Crystal record: Ca4NPTe (Cmcm)

Ca4NPTe was built from Ca4NAsTe (Cmcm) by replacing As by P.

How was it computed?
r2SCAN: meta-GGA DFT (our DFT code), gave the structure
HSE06: hybrid DFT (VASP), at the r2SCAN geometry
PBEsol: plane-wave DFT (our DFT code), relaxed for itself
PET-OMat-S: machine-learned potential, relaxed for itself

Computing times, on virtual CPUs of a shared AMD EPYC server
Method | k-points | One run
r2SCAN (our DFT code) | 5×5×4 | 1.8 min on 1 CPU
PBEsol (our DFT code) | 5×5×4 | 60 s on 1 CPU
r2SCAN+rVV10 (our DFT code) | 5×5×4 | 51 s on 1 CPU
DD-r2SCANH (our DFT code) | 3×3×2 | 66 s on 2 CPUs
HSE06 (VASP) | 3×3×2 | not given
PET-OMat-S | n/a | under 1 s on 1 CPU
One run is the wall time to compute the 14-atom cell from scratch, at fixed geometry with those k-points, plus any analysis of its bands, orbitals and charges, which differs between methods. One run of DD-r2SCANH (our DFT code) leaves out the run for its permittivity.

Spin-orbit coupling is left out of the properties listed below, though the crystal holds Te. The formation energy's elemental references include orthorhombic P.

What does the calculation predict?
Property | Method and value
Band gap (eV) | r2SCAN gives 1.06, HSE06 gives 1.54, PBEsol gives 0.62
Formation energy (eV/atom) | r2SCAN gives −1.427, PBEsol gives −1.267, PET-OMat-S gives −1.226
Volume per atom (Å³) | r2SCAN gives 24.15, PBEsol gives 23.46, PET-OMat-S gives 24.48
Bulk modulus (GPa) | PBEsol gives 56, PET-OMat-S gives 52
Harmonic-mean electron mass (m_e) | r2SCAN gives 0.347, PBEsol gives 0.312
Harmonic-mean hole mass (m_e) | r2SCAN gives 0.36, PBEsol gives 0.30
Shear modulus (GPa) | PBEsol gives 36, PET-OMat-S gives 34
Debye temperature from elasticity (K) | PBEsol gives 378, PET-OMat-S gives 366

In r2SCAN the gap is indirect; the valence edge is mainly N p and P p.

What is known of its stability?
At 0 K, PBEsol finds it unstable, with imaginary vibration at the zone centre (down to 29i cm⁻¹).

Where are the atoms?
The crystal is orthorhombic, Cmcm (No. 63), with a = 6.624 Å, b = 15.373 Å, c = 6.640 Å. Its sites are N 4c (0, 0.7497, 1/4); Ca 4c (0, 0.0800, 3/4), 4c (0, 0.5973, 1/4), 8d (1/4, 1/4, 0); P 4c (0, 0.1145, 1/4); Te 4c (0, 0.3963, 1/4).